Relaxed structures: Ce2CuAgO2S2

In Ce2CuAgO2S2, every Ag atom was replaced by Li or Au. Each began in the structure of Ce2CuAgO2S2, and the atoms and the lattice relaxed within its symmetry.

Ce2CuAgO2S2 (P21/m), spin-polarized, relaxed in PBEsol (VASP):
{"group": "P2_1/m", "cell": {"a": 7.738, "b": 3.811, "c": 8.855, "beta": 94.81}, "sites": [["Ag", "2e", 0.3409, 0.25, 0.9923], ["Ce", "2e", 0.1423, 0.25, 0.6411], ["Ce", "2e", 0.365, 0.75, 0.3524], ["Cu", "2e", 0.0914, 0.75, 0.0468], ["O", "2e", 0.1257, 0.75, 0.4916], ["O", "2e", 0.3754, 0.25, 0.4973], ["S", "2e", 0.0853, 0.25, 0.1932], ["S", "2e", 0.3982, 0.75, 0.799]]}

Ce2CuAuO2S2 (P21/m), held on the lattice of Ce2CuAgO2S2, spin-polarized, relaxed in PBEsol (VASP):
{"group": "P2_1/m", "cell": {"a": 7.738, "b": 3.811, "c": 8.855, "beta": 94.82}, "sites": [["Au", "2e", 0.3291, 0.25, 0.9808], ["Ce", "2e", 0.1437, 0.25, 0.642], ["Ce", "2e", 0.3632, 0.75, 0.3514], ["Cu", "2e", 0.1021, 0.75, 0.0426], ["O", "2e", 0.1259, 0.75, 0.4911], ["O", "2e", 0.3758, 0.25, 0.4968], ["S", "2e", 0.0766, 0.25, 0.1978], ["S", "2e", 0.4045, 0.75, 0.7946]]}
